Relaxed structures: CoAl5

Biaxial strain was applied to CoAl5 in the (001) plane. Positive strain is tensile. Indices refer to the conventional cell of the ordered crystal (P2/m). On the cubic axes of the simpler crystal in which Al and Co aren't told apart, (001) is of the type {111}. The atoms and the rest of the lattice relaxed, so that the only stress is the imposed one.

CoAl5 (P2/m), -1% biaxial strain in the (001) plane, relaxed in PBE (VASP):
{"group": "P2/m", "cell": {"a": 4.712, "b": 2.81, "c": 6.578, "beta": 91.0}, "sites": [["Al", "1f", 0, 0.5, 0.5], ["Al", "2m", 0.1695, 0, 0.8341], ["Al", "2n", 0.3449, 0.5, 0.1924], ["Co", "1g", 0.5, 0, 0.5]]}

CoAl5 (P2/m), +1% biaxial strain in the (001) plane, relaxed in PBE (VASP):
{"group": "P2/m", "cell": {"a": 4.808, "b": 2.867, "c": 6.462, "beta": 90.74}, "sites": [["Al", "1f", 0, 0.5, 0.5], ["Al", "2m", 0.1724, 0, 0.8332], ["Al", "2n", 0.3465, 0.5, 0.192], ["Co", "1g", 0.5, 0, 0.5]]}

CoAl5 (P2/m), +2% biaxial strain in the (001) plane, relaxed in PBE (VASP):
{"group": "P2/m", "cell": {"a": 4.855, "b": 2.895, "c": 6.415, "beta": 90.66}, "sites": [["Al", "1f", 0, 0.5, 0.5], ["Al", "2m", 0.1741, 0, 0.833], ["Al", "2n", 0.3474, 0.5, 0.1923], ["Co", "1g", 0.5, 0, 0.5]]}

CoAl5 (P2/m), +2% biaxial strain in the (001) plane, other dimensions held, relaxed in PBE (VASP):
{"group": "P2/m", "cell": {"a": 4.855, "b": 2.895, "c": 6.519, "beta": 90.87}, "sites": [["Al", "1f", 0, 0.5, 0.5], ["Al", "2m", 0.1728, 0, 0.8334], ["Al", "2n", 0.347, 0.5, 0.1934], ["Co", "1g", 0.5, 0, 0.5]]}
